Ti4WRu3 (P4/mmm)

The starting structure is a calculated one from the Alexandria database (agm005979727).

How was it computed?
Our DFT code relaxed the cell in r2SCAN, with our DFT code's soft PAW datasets, plane waves to 500 eV, Gaussian smearing of 0.1 eV. That geometry also served for the hybrid HSE06 (our DFT code). A copy was also relaxed with PBEsol (our DFT code) and the machine-learned potential PET-MAD-S 1.6.

Computing times, on virtual CPUs of a shared AMD EPYC server
Method | k-points | One run
r2SCAN (our DFT code) | 12×12×3 | 41 s on 1 CPU
r2SCAN (VASP) | 12×12×3 | not given
PBEsol (our DFT code) | 12×12×3 | 35 s on 1 CPU
r2SCAN+rVV10 (our DFT code) | 12×12×3 | 44 s on 1 CPU
TASK (VASP) | 12×12×3 | not given
HSE06 (our DFT code) | 11×11×3 | 37 s on 6 CPUs
PET-MAD-S 1.6 | n/a | under 1 s on 1 CPU
One run is the wall time to compute the 8-atom cell from scratch, at fixed geometry with those k-points, plus any analysis of its bands, orbitals and charges, which differs between methods.

HSE06 tends to make a metal's bands too wide and its moments too large, so a GGA is often nearer to measurement. The density of states is a broadened average over interpolated bands, and can be 20% or more from the value at the Fermi level itself.

Where are the atoms?
The crystal is tetragonal (P4/mmm). Its primitive cell in extended XYZ format, in Å:
8
Lattice="3.0765 0 0 0 3.0765 0 0 0 12.4944" pbc="T T T"
Ti 0 0 1.639
Ti 0 0 10.855
Ti 0 0 4.708
Ti 0 0 7.787
Ru 1.538 1.538 6.247
Ru 1.538 1.538 3.198
Ru 1.538 1.538 9.297
W 1.538 1.538 0

What is known of its stability?
At 0 K, PBEsol finds no imaginary vibration at the zone centre.

What does the calculation predict?
Property | r2SCAN | HSE06 | PBEsol | PET-MAD-S 1.6
Formation energy (eV/atom) | −0.620 | n/a | −0.561 | −0.635
Volume per atom (Å³) | 14.78 | n/a | 14.49 | 14.89
Bulk modulus (GPa) | n/a | n/a | 226 | 169
Density of states at E_F (states/eV per atom) | 0.50 | 0.37 | 0.54 | n/a
Shear modulus (GPa) | n/a | n/a | 102 | 85
Debye temperature from elasticity (K) | n/a | n/a | 442 | 404
Highest phonon at Γ (cm⁻¹) | n/a | n/a | 364 | 352

It has no band gap in r2SCAN, and the states at the Fermi level are mainly Ti d and W d. It has none in HSE06 either.